Relaxed structures: KLiNb2O6

The Li and Nb atoms of KLiNb2O6 were arranged in different patterns on the sites that they share. All patterns used one cell of 20 atoms with 6 of these sites, and the atoms and the lattice relaxed.

KLiNb2O6 (R3m), R3m order with 70% unlike pairs, unstable to distortion according to a learned potential, relaxed in r2SCAN:
{"group": "R3m", "cell": {"a": 5.703, "c": 30.889}, "sites": [["K", "3a", 0, 0, 0.1162], ["K", "3a", 0, 0, 0.638], ["Li", "3a", 0, 0, 0.0258], ["Li", "3a", 0, 0, 0.3955], ["Nb", "3a", 0, 0, 0.2275], ["Nb", "3a", 0, 0, 0.4864], ["Nb", "3a", 0, 0, 0.7424], ["Nb", "3a", 0, 0, 0.9127], ["O", "9b", 0.009, 0.5045, 0.1236], ["O", "9b", 0.0103, 0.5051, 0.6061], ["O", "9b", 0.0106, 0.5053, 0.3798], ["O", "9b", 0.167, 0.3341, 0.2011]]}

KLiNb2O6 (R3m), R3m order with 40% unlike pairs, relaxed in PBE:
{"group": "R3m", "cell": {"a": 5.83, "c": 17.438}, "sites": [["K", "3a", 0, 0, 0.2657], ["Li", "3a", 0, 0, 0.0484], ["Nb", "3a", 0, 0, 0.4601], ["Nb", "3a", 0, 0, 0.8329], ["O", "9b", 0.1726, 0.3451, 0.0783], ["O", "9b", 0.1726, 0.3453, 0.5448]]}

KLiNb2O6 (R3m), R3m order with 40% unlike pairs, relaxed in r2SCAN:
{"group": "R3m", "cell": {"a": 5.759, "c": 16.25}, "sites": [["K", "3a", 0, 0, 0.2574], ["Li", "3a", 0, 0, 0.0373], ["Nb", "3a", 0, 0, 0.4621], ["Nb", "3a", 0, 0, 0.8332], ["O", "9b", 0.1705, 0.341, 0.0779], ["O", "9b", 0.1734, 0.3468, 0.5508]]}

KLiNb2O6 (R3m), R3m order with 20% unlike pairs, unstable to distortion according to a learned potential, relaxed in PBE:
{"group": "R3m", "cell": {"a": 5.823, "c": 30.928}, "sites": [["K", "3a", 0, 0, 0.117], ["K", "3a", 0, 0, 0.6388], ["Li", "3a", 0, 0, 0.4031], ["Li", "3a", 0, 0, 0.7574], ["Nb", "3a", 0, 0, 0.0118], ["Nb", "3a", 0, 0, 0.2299], ["Nb", "3a", 0, 0, 0.4866], ["Nb", "3a", 0, 0, 0.9111], ["O", "9b", 0.0037, 0.5019, 0.8716], ["O", "9b", 0.0183, 0.5092, 0.124], ["O", "9b", 0.0274, 0.5137, 0.609], ["O", "9b", 0.171, 0.342, 0.7023]]}

KLiNb2O6 (R3m), R3m order with 20% unlike pairs, unstable to distortion according to a learned potential, relaxed in r2SCAN:
{"group": "R3m", "cell": {"a": 5.747, "c": 30.21}, "sites": [["K", "3a", 0, 0, 0.1173], ["K", "3a", 0, 0, 0.6366], ["Li", "3a", 0, 0, 0.401], ["Li", "3a", 0, 0, 0.7547], ["Nb", "3a", 0, 0, 0.0116], ["Nb", "3a", 0, 0, 0.2313], ["Nb", "3a", 0, 0, 0.4868], ["Nb", "3a", 0, 0, 0.9098], ["O", "9b", 0.0005, 0.5003, 0.8727], ["O", "9b", 0.0144, 0.5072, 0.1242], ["O", "9b", 0.0291, 0.5145, 0.6098], ["O", "9b", 0.1693, 0.3386, 0.7024]]}
